Relaxed structures: GaS

In GaS, one S atom in 16 was replaced by P, Se or I. All runs used one cell of 32 atoms, in which the atoms and the lattice relaxed.

P substituting for S in GaS (Pnnm), 1 in 16, relaxed in r2SCAN:
32
Lattice="-5.4222 0.0488 -7.3291 5.4222 -0.0488 -7.3291 0.0841 -9.1008 0" pbc="T T T"
Ga 0.545 -7.977 -10.968
S -0.813 -6.078 -10.992
S 0.901 -3.076 -10.962
Ga -0.425 -1.163 -10.955
S -3.521 -7.619 -9.166
Ga -2.212 -5.682 -9.182
Ga 3.261 -5.649 -9.173
Ga -3.206 -3.447 -9.157
Ga 2.316 -3.381 -9.165
S 3.585 -1.444 -9.198
S 1.906 -7.55 -9.131
S -1.816 -1.546 -9.143
Ga -4.907 -7.896 -7.329
Ga 0.498 -7.94 -7.329
S -0.855 -6.044 -7.329
S 4.719 -5.977 -7.329
P -4.623 -3.088 -7.329
S 0.949 -3.044 -7.329
Ga -0.437 -1.155 -7.329
Ga 4.96 -1.244 -7.329
S -3.521 -7.619 -5.492
S 1.906 -7.55 -5.527
Ga -2.212 -5.682 -5.476
Ga 3.261 -5.649 -5.485
Ga -3.206 -3.447 -5.501
Ga 2.316 -3.381 -5.493
S -1.816 -1.546 -5.515
S 3.585 -1.444 -5.46
Ga 0.545 -7.977 -3.69
S -0.813 -6.078 -3.666
S 0.901 -3.076 -3.696
Ga -0.425 -1.163 -3.703

P substituting for S in GaS (Pnnm), 1 in 16, relaxed in PBEsol:
32
Lattice="-5.2172 0.062 -7.2896 5.2172 -0.062 -7.2896 0.1023 -9.1901 0" pbc="T T T"
Ga 0.579 -8.072 -10.906
S -0.656 -6.104 -10.933
S 0.766 -3.137 -10.905
Ga -0.438 -1.157 -10.891
S 3.353 -1.432 -9.152
S -3.268 -7.717 -9.115
S 1.96 -7.654 -9.075
Ga -2.082 -5.721 -9.138
Ga 3.185 -5.681 -9.133
Ga -3.115 -3.503 -9.11
Ga 2.204 -3.428 -9.121
S -1.851 -1.534 -9.089
Ga -4.684 -7.965 -7.29
Ga 0.523 -8.031 -7.29
S -0.709 -6.067 -7.29
S 4.667 -5.976 -7.29
P -4.564 -3.192 -7.29
S 0.825 -3.107 -7.29
Ga 4.749 -1.271 -7.29
Ga -0.446 -1.153 -7.29
S -3.268 -7.717 -5.464
S 1.96 -7.654 -5.504
Ga -3.115 -3.503 -5.469
Ga 2.204 -3.428 -5.458
S -1.851 -1.534 -5.49
Ga -2.082 -5.721 -5.441
Ga 3.185 -5.681 -5.446
S 3.353 -1.432 -5.428
Ga 0.579 -8.072 -3.673
S 0.766 -3.137 -3.674
Ga -0.438 -1.157 -3.688
S -0.656 -6.104 -3.646

Se substituting for S in GaS (Pnnm), 1 in 16, relaxed in r2SCAN:
32
Lattice="-5.5052 0.0078 -7.328 5.5052 -0.0078 -7.328 0.0139 -9.1425 0" pbc="T T T"
Ga 0.455 -7.998 -11.004
S -0.925 -6.114 -11.009
S 0.948 -3.058 -10.978
Ga -0.413 -1.156 -10.999
S -3.676 -7.604 -9.152
S 1.806 -7.608 -9.162
Ga -2.286 -5.722 -9.178
Ga 3.186 -5.722 -9.164
Ga -3.136 -3.422 -9.211
Ga 2.329 -3.413 -9.154
S -1.796 -1.516 -9.168
S 3.673 -1.502 -9.175
Ga -5.06 -7.965 -7.328
Ga 0.435 -7.984 -7.328
S -0.93 -6.089 -7.328
S 4.535 -6.131 -7.328
Se -4.641 -3.135 -7.328
S 0.949 -3.044 -7.328
Ga -0.424 -1.152 -7.328
Ga 5.028 -1.109 -7.328
S -3.676 -7.604 -5.504
S 1.806 -7.608 -5.494
Ga -2.286 -5.722 -5.478
Ga 3.186 -5.722 -5.492
Ga 2.329 -3.413 -5.502
S -1.796 -1.516 -5.488
S 3.673 -1.502 -5.481
Ga -3.136 -3.422 -5.445
Ga 0.455 -7.998 -3.652
S 0.948 -3.058 -3.678
Ga -0.413 -1.156 -3.657
S -0.925 -6.114 -3.647

Se substituting for S in GaS (Pnnm), 1 in 16, relaxed in PBEsol:
32
Lattice="-5.3439 0.008 -7.287 5.3439 -0.008 -7.287 0.0137 -9.2245 0" pbc="T T T"
Ga 0.459 -8.082 -10.943
S -0.819 -6.138 -10.947
S 0.844 -3.113 -10.917
Ga -0.418 -1.156 -10.937
Ga -3.062 -3.465 -9.158
S -3.49 -7.705 -9.101
S 1.831 -7.707 -9.11
Ga -2.202 -5.764 -9.126
Ga 3.108 -5.763 -9.115
Ga 2.245 -3.454 -9.102
S -1.819 -1.504 -9.116
S 3.489 -1.488 -9.125
Ga 0.438 -8.067 -7.287
Ga -4.895 -8.045 -7.287
S 4.478 -6.152 -7.287
S -0.825 -6.114 -7.287
Se -4.588 -3.183 -7.287
S 0.846 -3.101 -7.287
Ga -0.429 -1.152 -7.287
Ga 4.862 -1.104 -7.287
S -3.49 -7.705 -5.473
S 1.831 -7.707 -5.464
Ga 3.108 -5.763 -5.459
Ga 2.245 -3.454 -5.472
S -1.819 -1.504 -5.458
Ga -2.202 -5.764 -5.448
Ga -3.062 -3.465 -5.416
S 3.489 -1.488 -5.449
S 0.844 -3.113 -3.657
Ga 0.459 -8.082 -3.631
S -0.819 -6.138 -3.627
Ga -0.418 -1.156 -3.637

I substituting for S in GaS (Pnnm), 1 in 16, relaxed in r2SCAN:
32
Lattice="-5.7916 0.0253 -7.3282 5.7916 -0.0253 -7.3282 0.0471 -9.058 0" pbc="T T T"
Ga 0.493 -7.914 -11.004
S -1.034 -6.138 -11.02
S 1.071 -3.035 -10.979
Ga -0.356 -1.161 -11.017
Ga -3.065 -3.425 -9.426
S 1.848 -7.512 -9.161
Ga -2.382 -5.765 -9.179
Ga 3.326 -5.695 -9.181
S -1.759 -1.529 -9.192
S 3.897 -1.538 -9.22
S -3.949 -7.503 -9.131
Ga 2.447 -3.398 -9.147
Ga 0.465 -7.907 -7.328
Ga -5.385 -7.723 -7.328
S -1.028 -6.093 -7.328
S 4.704 -5.996 -7.328
S 1.069 -3.017 -7.328
I -4.746 -2.935 -7.328
Ga -0.379 -1.176 -7.328
Ga 4.982 -0.856 -7.328
S -3.949 -7.503 -5.525
S 1.848 -7.512 -5.495
Ga -2.382 -5.765 -5.477
Ga 3.326 -5.695 -5.476
Ga 2.447 -3.398 -5.509
S -1.759 -1.529 -5.464
S 3.897 -1.538 -5.436
Ga -3.065 -3.425 -5.23
Ga 0.493 -7.914 -3.652
S 1.071 -3.035 -3.678
S -1.034 -6.138 -3.637
Ga -0.356 -1.161 -3.639

I substituting for S in GaS (Pnnm), 1 in 16, relaxed in PBEsol:
32
Lattice="-5.7198 0.0252 -7.2753 5.7198 -0.0252 -7.2753 0.0464 -9.0601 0" pbc="T T T"
Ga 0.486 -7.918 -10.924
S -0.979 -6.103 -10.938
S 1.012 -3.067 -10.905
Ga -0.351 -1.164 -10.94
Ga -3.024 -3.429 -9.365
S 3.807 -1.514 -9.163
S -3.861 -7.548 -9.063
S 1.868 -7.55 -9.095
Ga -2.356 -5.771 -9.11
Ga 3.283 -5.696 -9.118
Ga 2.411 -3.4 -9.086
S -1.773 -1.5 -9.127
Ga 0.46 -7.909 -7.275
Ga -5.323 -7.718 -7.275
S -0.973 -6.059 -7.275
S 4.683 -5.952 -7.275
S 1.017 -3.044 -7.275
I -4.706 -2.928 -7.275
Ga -0.379 -1.175 -7.275
Ga 4.917 -0.856 -7.275
S -3.861 -7.548 -5.488
S 1.868 -7.55 -5.456
Ga 2.411 -3.4 -5.465
Ga -2.356 -5.771 -5.441
Ga 3.283 -5.696 -5.432
S -1.773 -1.5 -5.424
S 3.807 -1.514 -5.387
Ga -3.024 -3.429 -5.186
Ga 0.486 -7.918 -3.626
S -0.979 -6.103 -3.613
S 1.012 -3.067 -3.646
Ga -0.351 -1.164 -3.611
